Computed properties of SnHgSe2 (P63mc)

SnHgSe2 was modelled from SnZnSe2 (P63mc; itself made from InSe by substitution) by replacing Zn by Hg.

Method
Our DFT code relaxed the cell in r2SCAN+rVV10, with our DFT code's soft PAW datasets, plane waves to 500 eV, Gaussian smearing of 0.02 eV. That geometry also served for the hybrid HSE06 (our DFT code). A copy was also relaxed with rVV10 (our DFT code).

Computing times, on virtual CPUs of a shared AMD EPYC server
Method | k-points | One run
r2SCAN+rVV10 (our DFT code) | 7×7×2 | 78 s on 1 CPU
r2SCAN+rVV10 (VASP) | 7×7×2 | not given
rVV10 (our DFT code) | 7×7×2 | 47 s on 1 CPU
r2SCAN (our DFT code) | 7×7×2 | 41 s on 1 CPU
HSE06 (our DFT code) | 4×4×1 | 61 s on 1 CPU
sX-LDA (VASP) | 4×4×1 | not given
One run is the wall time to compute the 8-atom cell from scratch, at fixed geometry with those k-points, plus any analysis of its bands, orbitals and charges, which differs between methods. Semilocal runs correct the energies, forces and stresses of HSE06 (our DFT code) and sX-LDA (VASP) for a coarse k-mesh, and a single run's time leaves them out.

Spin-orbit coupling is left out of the properties listed below, though the crystal holds Hg. The HSE06 k-mesh is coarse, which can put its gap about 0.1 eV off.

Structure
The crystal is hexagonal (P63mc). Its primitive cell in POSCAR format:
SnHgSe2
1.0
4.1698 0 0
-2.0849 3.6111 0
0 0 16.1333
Hg Se Sn
2 4 2
Direct
0.3333 0.6667 0.3437
0.6667 0.3333 0.8437
0.3333 0.6667 0.5851
0.6667 0.3333 0.0851
0.6667 0.3333 0.4028
0.3333 0.6667 0.9028
0.6667 0.3333 0.6684
0.3333 0.6667 0.1684

Properties
Property | Method and value
Band gap (eV) | r2SCAN+rVV10 gives 0.43, HSE06 gives 0.61, rVV10 gives 0.40
Formation energy (eV/atom) | r2SCAN+rVV10 gives −0.201, rVV10 gives −0.150
Volume per atom (Å³) | r2SCAN+rVV10 gives 30.37, rVV10 gives 32.27
Bulk modulus (GPa) | rVV10 gives 23
Harmonic-mean electron mass (m_e) | HSE06 gives 0.375

In r2SCAN+rVV10 the gap is direct; the valence edge is mainly Se p; the conduction edge is mainly Se p and Sn p. VdW-DF2 in the program VASP disagrees on the harmonic-mean electron mass, giving 1.197 m_e. The hybrid sX-LDA in the program VASP disagrees on the harmonic-mean electron mass, giving 0.563 m_e.

Stability
At 0 K, r2SCAN+rVV10 finds no imaginary vibration at the zone centre.